Relaxed structures: La2PtCu

Biaxial strain was applied to La2PtCu in the (100) plane. Positive strain is tensile. Indices refer to the conventional cell of the ordered crystal (Amm2). The atoms and the rest of the lattice relaxed, so that the only stress is the imposed one.

La2PtCu (Amm2), relaxed in mBEEF (VASP):
{"group": "Amm2", "cell": {"a": 4.544, "b": 3.995, "c": 10.891}, "sites": [["Cu", "2b", 0.5, 0, 0.5629], ["La", "2a", 0, 0, 0.0013], ["La", "2b", 0.5, 0, 0.2712], ["Pt", "2a", 0, 0, 0.7099]]}

La2PtCu (Amm2), -1.2% biaxial strain in the (100) plane, relaxed in r2SCAN (our DFT code):
{"group": "Amm2", "cell": {"a": 4.628, "b": 3.97, "c": 10.915}, "sites": [["Cu", "2b", 0.5, 0, 0.5601], ["La", "2a", 0, 0, 0.0003], ["La", "2b", 0.5, 0, 0.2717], ["Pt", "2a", 0, 0, 0.7132]]}

La2PtCu (Amm2), -1.2% biaxial strain in the (100) plane, relaxed in PBEsol (our DFT code):
{"group": "Amm2", "cell": {"a": 4.55, "b": 3.922, "c": 10.768}, "sites": [["Cu", "2b", 0.5, 0, 0.5615], ["La", "2a", 0, 0, 0.9984], ["La", "2b", 0.5, 0, 0.2734], ["Pt", "2a", 0, 0, 0.712]]}

La2PtCu (Amm2), -1.2% biaxial strain in the (100) plane, relaxed in mBEEF (VASP):
{"group": "Amm2", "cell": {"a": 4.609, "b": 3.944, "c": 10.813}, "sites": [["Cu", "2b", 0.5, 0, 0.5626], ["La", "2a", 0, 0, 0.0012], ["La", "2b", 0.5, 0, 0.2716], ["Pt", "2a", 0, 0, 0.71]]}

La2PtCu (Amm2), -1.2% biaxial strain in the (100) plane, relaxed in HSE06 (our DFT code):
{"group": "Amm2", "cell": {"a": 4.71, "b": 3.943, "c": 10.93}, "sites": [["Cu", "2b", 0.5, 0, 0.5621], ["La", "2a", 0, 0, 0.0007], ["La", "2b", 0.5, 0, 0.2723], ["Pt", "2a", 0, 0, 0.7102]]}

La2PtCu (Amm2), -2.4% biaxial strain in the (100) plane, relaxed in r2SCAN (our DFT code):
{"group": "Amm2", "cell": {"a": 4.7, "b": 3.922, "c": 10.782}, "sites": [["Cu", "2b", 0.5, 0, 0.5593], ["La", "2a", 0, 0, 0], ["La", "2b", 0.5, 0, 0.2722], ["Pt", "2a", 0, 0, 0.7138]]}

La2PtCu (Amm2), -2.4% biaxial strain in the (100) plane, relaxed in PBEsol (our DFT code):
{"group": "Amm2", "cell": {"a": 4.62, "b": 3.875, "c": 10.637}, "sites": [["Cu", "2b", 0.5, 0, 0.5609], ["La", "2a", 0, 0, 0.9979], ["La", "2b", 0.5, 0, 0.274], ["Pt", "2a", 0, 0, 0.7125]]}

La2PtCu (Amm2), -2.4% biaxial strain in the (100) plane, relaxed in mBEEF (VASP):
{"group": "Amm2", "cell": {"a": 4.676, "b": 3.896, "c": 10.682}, "sites": [["Cu", "2b", 0.5, 0, 0.5624], ["La", "2a", 0, 0, 0.0004], ["La", "2b", 0.5, 0, 0.2722], ["Pt", "2a", 0, 0, 0.7103]]}

La2PtCu (Amm2), -2.4% biaxial strain in the (100) plane, relaxed in HSE06 (our DFT code):
{"group": "Amm2", "cell": {"a": 4.774, "b": 3.895, "c": 10.798}, "sites": [["Cu", "2b", 0.5, 0, 0.5612], ["La", "2a", 0, 0, 0.0002], ["La", "2b", 0.5, 0, 0.2727], ["Pt", "2a", 0, 0, 0.7112]]}

La2PtCu (Amm2), -3.6% biaxial strain in the (100) plane, relaxed in r2SCAN (our DFT code):
{"group": "Amm2", "cell": {"a": 4.773, "b": 3.873, "c": 10.65}, "sites": [["Cu", "2b", 0.5, 0, 0.5585], ["La", "2a", 0, 0, 0.9996], ["La", "2b", 0.5, 0, 0.2726], ["Pt", "2a", 0, 0, 0.7146]]}

La2PtCu (Amm2), -3.6% biaxial strain in the (100) plane, relaxed in PBEsol (our DFT code):
{"group": "Amm2", "cell": {"a": 4.692, "b": 3.827, "c": 10.507}, "sites": [["Cu", "2b", 0.5, 0, 0.5603], ["La", "2a", 0, 0, 0.9974], ["La", "2b", 0.5, 0, 0.2745], ["Pt", "2a", 0, 0, 0.7131]]}

La2PtCu (Amm2), -3.6% biaxial strain in the (100) plane, relaxed in mBEEF (VASP):
{"group": "Amm2", "cell": {"a": 4.738, "b": 3.848, "c": 10.55}, "sites": [["Cu", "2b", 0.5, 0, 0.5576], ["La", "2a", 0, 0, 0.0013], ["La", "2b", 0.5, 0, 0.2725], ["Pt", "2a", 0, 0, 0.714]]}

La2PtCu (Amm2), -3.6% biaxial strain in the (100) plane, relaxed in HSE06 (our DFT code):
{"group": "Amm2", "cell": {"a": 4.841, "b": 3.847, "c": 10.665}, "sites": [["Cu", "2b", 0.5, 0, 0.5603], ["La", "2a", 0, 0, 0.9997], ["La", "2b", 0.5, 0, 0.2731], ["Pt", "2a", 0, 0, 0.7122]]}

La2PtCu (Amm2), -3.6% biaxial strain in the (100) plane, other dimensions held, relaxed in r2SCAN (our DFT code):
{"group": "Amm2", "cell": {"a": 4.556, "b": 3.873, "c": 10.65}, "sites": [["Cu", "2b", 0.5, 0, 0.559], ["La", "2a", 0, 0, 0.9979], ["La", "2b", 0.5, 0, 0.2741], ["Pt", "2a", 0, 0, 0.7143]]}

La2PtCu (Amm2), -3.6% biaxial strain in the (100) plane, other dimensions held, relaxed in PBEsol (our DFT code):
{"group": "Amm2", "cell": {"a": 4.481, "b": 3.827, "c": 10.507}, "sites": [["Cu", "2b", 0.5, 0, 0.5613], ["La", "2a", 0, 0, 0.9953], ["La", "2b", 0.5, 0, 0.2769], ["Pt", "2a", 0, 0, 0.7118]]}

La2PtCu (Amm2), -3.6% biaxial strain in the (100) plane, other dimensions held, relaxed in mBEEF (VASP):
{"group": "Amm2", "cell": {"a": 4.529, "b": 3.848, "c": 10.55}, "sites": [["Cu", "2b", 0.5, 0, 0.5619], ["La", "2a", 0, 0, 0.9976], ["La", "2b", 0.5, 0, 0.2744], ["Pt", "2a", 0, 0, 0.7114]]}

La2PtCu (Amm2), -3.6% biaxial strain in the (100) plane, other dimensions held, relaxed in HSE06 (our DFT code):
{"group": "Amm2", "cell": {"a": 4.644, "b": 3.847, "c": 10.665}, "sites": [["Cu", "2b", 0.5, 0, 0.5615], ["La", "2a", 0, 0, 0.9978], ["La", "2b", 0.5, 0, 0.2747], ["Pt", "2a", 0, 0, 0.7114]]}
